Relaxed structures: PtCuAl

In PtCuAl, every Pt atom was replaced by Ni, Ru or Ir. Each began in the structure of PtCuAl, and the atoms and the lattice relaxed within its symmetry.

PtCuAl (F-43m), unstable to distortion according to a learned potential, relaxed in RPBE (GPAW):
{"group": "F-43m", "cell": {"a": 5.815}, "sites": [["Al", "4d", 0.25, 0.25, 0.75], ["Cu", "4b", 0, 0, 0.5], ["Pt", "4c", 0.25, 0.25, 0.25]]}

PtCuAl (F-43m), unstable to distortion according to a learned potential, relaxed in r2SCAN (VASP):
{"group": "F-43m", "cell": {"a": 5.709}, "sites": [["Al", "4d", 0.25, 0.25, 0.75], ["Cu", "4b", 0, 0, 0.5], ["Pt", "4c", 0.25, 0.25, 0.25]]}

PtCuAl (F-43m), unstable to distortion according to a learned potential, relaxed in PBE (CP2K):
{"group": "F-43m", "cell": {"a": 5.774}, "sites": [["Al", "4c", 0.25, 0.25, 0.25], ["Cu", "4b", 0, 0, 0.5], ["Pt", "4d", 0.25, 0.25, 0.75]]}

NiCuAl (F-43m), unstable to distortion according to a learned potential, relaxed in RPBE (GPAW):
{"group": "F-43m", "cell": {"a": 5.627}, "sites": [["Al", "4d", 0.25, 0.25, 0.75], ["Cu", "4b", 0, 0, 0.5], ["Ni", "4c", 0.25, 0.25, 0.25]]}

NiCuAl (F-43m), unstable to distortion according to a learned potential, relaxed in PBE (CP2K):
{"group": "F-43m", "cell": {"a": 5.573}, "sites": [["Al", "4c", 0.25, 0.25, 0.25], ["Cu", "4b", 0, 0, 0.5], ["Ni", "4d", 0.25, 0.25, 0.75]]}

RuCuAl (F-43m), relaxed in RPBE (GPAW):
{"group": "F-43m", "cell": {"a": 5.725}, "sites": [["Al", "4c", 0.25, 0.25, 0.25], ["Cu", "4b", 0, 0, 0.5], ["Ru", "4d", 0.25, 0.25, 0.75]]}

RuCuAl (F-43m), relaxed in PBE (CP2K):
{"group": "F-43m", "cell": {"a": 5.692}, "sites": [["Al", "4d", 0.25, 0.25, 0.75], ["Cu", "4b", 0, 0, 0.5], ["Ru", "4c", 0.25, 0.25, 0.25]]}

IrCuAl (F-43m), unstable to distortion according to a learned potential, relaxed in RPBE (GPAW):
{"group": "F-43m", "cell": {"a": 5.743}, "sites": [["Al", "4c", 0.25, 0.25, 0.25], ["Cu", "4b", 0, 0, 0.5], ["Ir", "4d", 0.25, 0.25, 0.75]]}

IrCuAl (F-43m), unstable to distortion according to a learned potential, relaxed in r2SCAN (VASP):
{"group": "F-43m", "cell": {"a": 5.651}, "sites": [["Al", "4d", 0.25, 0.25, 0.75], ["Cu", "4b", 0, 0, 0.5], ["Ir", "4c", 0.25, 0.25, 0.25]]}

NiCuAl (F-43m), held on the lattice of PtCuAl, spin-polarized, relaxed in PBEsol (VASP):
{"group": "F-43m", "cell": {"a": 5.69}, "sites": [["Al", "4d", 0.25, 0.25, 0.75], ["Cu", "4b", 0, 0, 0.5], ["Ni", "4c", 0.25, 0.25, 0.25]]}

NiCuAl (F-43m), held on the lattice of PtCuAl, spin-polarized, relaxed in RPBE (GPAW):
{"group": "F-43m", "cell": {"a": 5.815}, "sites": [["Al", "4d", 0.25, 0.25, 0.75], ["Cu", "4b", 0, 0, 0.5], ["Ni", "4c", 0.25, 0.25, 0.25]]}

NiCuAl (F-43m), held on the lattice of PtCuAl, spin-polarized, relaxed in PBE (CP2K):
{"group": "F-43m", "cell": {"a": 5.774}, "sites": [["Al", "4d", 0.25, 0.25, 0.75], ["Cu", "4b", 0, 0, 0.5], ["Ni", "4c", 0.25, 0.25, 0.25]]}
